Relaxed structures: Gd2BiO2

Biaxial strain was applied to Gd2BiO2 in the (001) plane. Positive strain is tensile. The atoms and the rest of the lattice relaxed, so that the only stress is the imposed one.

Gd2BiO2 (I4/mmm), spin-polarized, relaxed in HSE12s:
{"group": "I4/mmm", "cell": {"a": 3.907, "c": 13.709}, "sites": [["Bi", "2a", 0, 0, 0], ["Gd", "4e", 0, 0, 0.3324], ["O", "4d", 0, 0.5, 0.25]]}

Gd2BiO2 (I4/mmm), -2% biaxial strain in the (001) plane, spin-polarized, relaxed in PBEsol:
{"group": "I4/mmm", "cell": {"a": 3.793, "c": 13.677}, "sites": [["Bi", "2a", 0, 0, 0], ["Gd", "4e", 0, 0, 0.3355], ["O", "4d", 0, 0.5, 0.25]]}

Gd2BiO2 (I4/mmm), -2% biaxial strain in the (001) plane, spin-polarized, relaxed in r2SCAN:
{"group": "I4/mmm", "cell": {"a": 3.83, "c": 13.815}, "sites": [["Bi", "2a", 0, 0, 0], ["Gd", "4e", 0, 0, 0.3349], ["O", "4d", 0, 0.5, 0.25]]}

Gd2BiO2 (I4/mmm), -2% biaxial strain in the (001) plane, spin-polarized, relaxed in HSE06:
{"group": "I4/mmm", "cell": {"a": 3.83, "c": 13.866}, "sites": [["Bi", "2a", 0, 0, 0], ["Gd", "4e", 0, 0, 0.3342], ["O", "4d", 0, 0.5, 0.25]]}

Gd2BiO2 (I4/mmm), -2% biaxial strain in the (001) plane, spin-polarized, relaxed in HSE12s:
{"group": "I4/mmm", "cell": {"a": 3.829, "c": 13.877}, "sites": [["Bi", "2a", 0, 0, 0], ["Gd", "4e", 0, 0, 0.3338], ["O", "4d", 0, 0.5, 0.25]]}

Gd2BiO2 (I4/mmm), -1% biaxial strain in the (001) plane, spin-polarized, relaxed in PBEsol:
{"group": "I4/mmm", "cell": {"a": 3.832, "c": 13.584}, "sites": [["Bi", "2a", 0, 0, 0], ["Gd", "4e", 0, 0, 0.3348], ["O", "4d", 0, 0.5, 0.25]]}

Gd2BiO2 (I4/mmm), -1% biaxial strain in the (001) plane, spin-polarized, relaxed in r2SCAN:
{"group": "I4/mmm", "cell": {"a": 3.869, "c": 13.728}, "sites": [["Bi", "2a", 0, 0, 0], ["Gd", "4e", 0, 0, 0.3342], ["O", "4d", 0, 0.5, 0.25]]}

Gd2BiO2 (I4/mmm), -1% biaxial strain in the (001) plane, spin-polarized, relaxed in HSE06:
{"group": "I4/mmm", "cell": {"a": 3.869, "c": 13.781}, "sites": [["Bi", "2a", 0, 0, 0], ["Gd", "4e", 0, 0, 0.3335], ["O", "4d", 0, 0.5, 0.25]]}

Gd2BiO2 (I4/mmm), -1% biaxial strain in the (001) plane, spin-polarized, relaxed in HSE12s:
{"group": "I4/mmm", "cell": {"a": 3.868, "c": 13.793}, "sites": [["Bi", "2a", 0, 0, 0], ["Gd", "4e", 0, 0, 0.3331], ["O", "4d", 0, 0.5, 0.25]]}

Gd2BiO2 (I4/mmm), +1% biaxial strain in the (001) plane, spin-polarized, relaxed in PBEsol:
{"group": "I4/mmm", "cell": {"a": 3.91, "c": 13.395}, "sites": [["Bi", "2a", 0, 0, 0], ["Gd", "4e", 0, 0, 0.3332], ["O", "4d", 0, 0.5, 0.25]]}

Gd2BiO2 (I4/mmm), +1% biaxial strain in the (001) plane, spin-polarized, relaxed in r2SCAN:
{"group": "I4/mmm", "cell": {"a": 3.948, "c": 13.553}, "sites": [["Bi", "2a", 0, 0, 0], ["Gd", "4e", 0, 0, 0.3327], ["O", "4d", 0, 0.5, 0.25]]}

Gd2BiO2 (I4/mmm), +1% biaxial strain in the (001) plane, spin-polarized, relaxed in HSE06:
{"group": "I4/mmm", "cell": {"a": 3.948, "c": 13.612}, "sites": [["Bi", "2a", 0, 0, 0], ["Gd", "4e", 0, 0, 0.332], ["O", "4d", 0, 0.5, 0.25]]}

Gd2BiO2 (I4/mmm), +1% biaxial strain in the (001) plane, spin-polarized, relaxed in HSE12s:
{"group": "I4/mmm", "cell": {"a": 3.946, "c": 13.624}, "sites": [["Bi", "2a", 0, 0, 0], ["Gd", "4e", 0, 0, 0.3316], ["O", "4d", 0, 0.5, 0.25]]}

Gd2BiO2 (I4/mmm), +2% biaxial strain in the (001) plane, spin-polarized, relaxed in PBEsol:
{"group": "I4/mmm", "cell": {"a": 3.948, "c": 13.299}, "sites": [["Bi", "2a", 0, 0, 0], ["Gd", "4e", 0, 0, 0.3324], ["O", "4d", 0, 0.5, 0.25]]}

Gd2BiO2 (I4/mmm), +2% biaxial strain in the (001) plane, spin-polarized, relaxed in r2SCAN:
{"group": "I4/mmm", "cell": {"a": 3.987, "c": 13.464}, "sites": [["Bi", "2a", 0, 0, 0], ["Gd", "4e", 0, 0, 0.3318], ["O", "4d", 0, 0.5, 0.25]]}

Gd2BiO2 (I4/mmm), +2% biaxial strain in the (001) plane, spin-polarized, relaxed in HSE06:
{"group": "I4/mmm", "cell": {"a": 3.987, "c": 13.525}, "sites": [["Bi", "2a", 0, 0, 0], ["Gd", "4e", 0, 0, 0.3311], ["O", "4d", 0, 0.5, 0.25]]}

Gd2BiO2 (I4/mmm), +2% biaxial strain in the (001) plane, spin-polarized, relaxed in HSE12s:
{"group": "I4/mmm", "cell": {"a": 3.985, "c": 13.538}, "sites": [["Bi", "2a", 0, 0, 0], ["Gd", "4e", 0, 0, 0.3308], ["O", "4d", 0, 0.5, 0.25]]}

Gd2BiO2 (I4/mmm), +2% biaxial strain in the (001) plane, other dimensions held, spin-polarized, relaxed in PBEsol:
{"group": "I4/mmm", "cell": {"a": 3.948, "c": 13.489}, "sites": [["Bi", "2a", 0, 0, 0], ["Gd", "4e", 0, 0, 0.3318], ["O", "4d", 0, 0.5, 0.25]]}

Gd2BiO2 (I4/mmm), +2% biaxial strain in the (001) plane, other dimensions held, spin-polarized, relaxed in r2SCAN:
{"group": "I4/mmm", "cell": {"a": 3.987, "c": 13.64}, "sites": [["Bi", "2a", 0, 0, 0], ["Gd", "4e", 0, 0, 0.3313], ["O", "4d", 0, 0.5, 0.25]]}

Gd2BiO2 (I4/mmm), +2% biaxial strain in the (001) plane, other dimensions held, spin-polarized, relaxed in HSE06:
{"group": "I4/mmm", "cell": {"a": 3.987, "c": 13.694}, "sites": [["Bi", "2a", 0, 0, 0], ["Gd", "4e", 0, 0, 0.3306], ["O", "4d", 0, 0.5, 0.25]]}

Gd2BiO2 (I4/mmm), +2% biaxial strain in the (001) plane, other dimensions held, spin-polarized, relaxed in HSE12s:
{"group": "I4/mmm", "cell": {"a": 3.985, "c": 13.707}, "sites": [["Bi", "2a", 0, 0, 0], ["Gd", "4e", 0, 0, 0.3303], ["O", "4d", 0, 0.5, 0.25]]}
